Crystal record: La2Co2PbGe3Si2 (Ima2)

This crystal was derived from LaPdGe2Si (I4mm) by replacing Pd by Co, then replacing 25% of the Ge by Pb in an ordered pattern, then rearranging the Pb and Ge atoms into a pattern of space group Ima2.

Method
Structure relaxed by r2SCAN in our DFT code. Also run on that structure: the hybrid HSE06 (our DFT code). Relaxed separately: PBEsol (our DFT code).

Computing times, on virtual CPUs of a shared AMD EPYC server
Method | k-points | One run
r2SCAN (our DFT code) | 6×4×4 | 3.4 min on 2 CPUs
r2SCAN (VASP) | 6×4×4 | not given
PBEsol (our DFT code) | 6×4×4 | 2 min on 2 CPUs
r2SCAN (our DFT code, second run) | 6×4×4 | 2.1 min on 2 CPUs
HSE06 (our DFT code) | 6×4×4 | 2.9 min on 12 CPUs
One run is the wall time to compute the 20-atom cell from scratch, at fixed geometry with those k-points, plus any analysis of its bands, orbitals and charges, which differs between methods.

The properties listed below are for a state with no moment on Co. HSE06 tends to make a metal's bands too wide and its moments too large, so a GGA is often nearer to measurement. The density of states is a broadened average over interpolated bands, and can be 20% or more from the value at the Fermi level itself. The k-mesh alone can make changes of about 3% in the density of states, so its trend here is hardly resolved.

Structure
data_La2Co2PbGe3Si2
_symmetry_space_group_name_H-M 'Ima2'
_symmetry_Int_Tables_number 46
_cell_length_a 6.234
_cell_length_b 12.454
_cell_length_c 9.902
_cell_angle_alpha 90
_cell_angle_beta 90
_cell_angle_gamma 90
loop_
_atom_site_label
_atom_site_fract_x
_atom_site_fract_y
_atom_site_fract_z
Si1 0.25 0.1254 0.161
Si2 0.25 0.6294 0.1773
Pb1 0 0 0.4889
Ge1 0 0 0.9947
Ge2 0 0.7452 0.494
Co1 0.25 0.1439 0.3822
Co2 0.25 0.6227 0.3986
La1 0.25 0.3709 0.2413
La2 0.75 0.1285 0.2262

Properties
Formation energy (eV/atom): r2SCAN gives −0.477, PBEsol gives −0.576
Volume per atom (Å³): r2SCAN gives 19.22, PBEsol gives 18.71
Density of states within 0.4 eV of E_F (states/eV per atom): r2SCAN gives 0.36, HSE06 gives 0.28, PBEsol gives 0.38

It has no band gap in r2SCAN. It has none in HSE06 either.

Stability
At 0 K, the machine-learned potential MACE-MPA-0 finds no imaginary vibration in a supercell of 40 atoms.